Relaxed structures: CoAgCu2Al6

Shear strain was applied to CoAgCu2Al6 between [1-100] and [11-20]. The strain is the decrease of the right angle between them, in hundredths of a radian. Indices refer to the conventional cell of the ordered crystal (P3m1). Only the atoms relaxed in the strained cells.

CoAgCu2Al6 (P3m1), +2.25% shear strain between [1-100] and [11-20], relaxed in PBEsol (VASP):
10
Lattice="3.6071 2.1094 0 -3.5605 2.0288 0 0 0 10.0169" pbc="T T T"
Al 1.218 2.07 0.296
Cu -1.172 2.033 0.795
Al 0.046 4.118 1.943
Al -1.172 2.058 3.299
Co 0 0.011 4.291
Al 1.218 2.089 4.707
Cu -1.171 2.063 5.721
Al 0.047 4.134 6.639
Al -1.171 2.084 8.153
Ag 0.001 0.003 9.233

CoAgCu2Al6 (P3m1), +4.5% shear strain between [1-100] and [11-20], relaxed in PBEsol (VASP):
10
Lattice="3.6304 2.1498 0 -3.5373 1.9885 0 0 0 10.0169" pbc="T T T"
Al 1.24 2.072 0.296
Cu -1.153 1.997 0.798
Al 0.09 4.096 1.944
Al -1.151 2.047 3.297
Co 0.002 0.023 4.291
Al 1.242 2.109 4.706
Cu -1.146 2.058 5.72
Al 0.097 4.13 6.64
Al -1.146 2.097 8.153
Ag 0.002 0.007 9.231

CoAgCu2Al6 (P3m1), +6.75% shear strain between [1-100] and [11-20], relaxed in PBEsol (VASP):
10
Lattice="3.6537 2.1901 0 -3.514 1.9482 0 0 0 10.0169" pbc="T T T"
Al 1.261 2.074 0.297
Cu -1.135 1.96 0.801
Al 0.132 4.074 1.945
Al -1.132 2.036 3.295
Co 0.004 0.035 4.292
Al 1.266 2.129 4.705
Cu -1.12 2.052 5.72
Al 0.146 4.127 6.64
Al -1.119 2.113 8.154
Ag 0.006 0.012 9.228
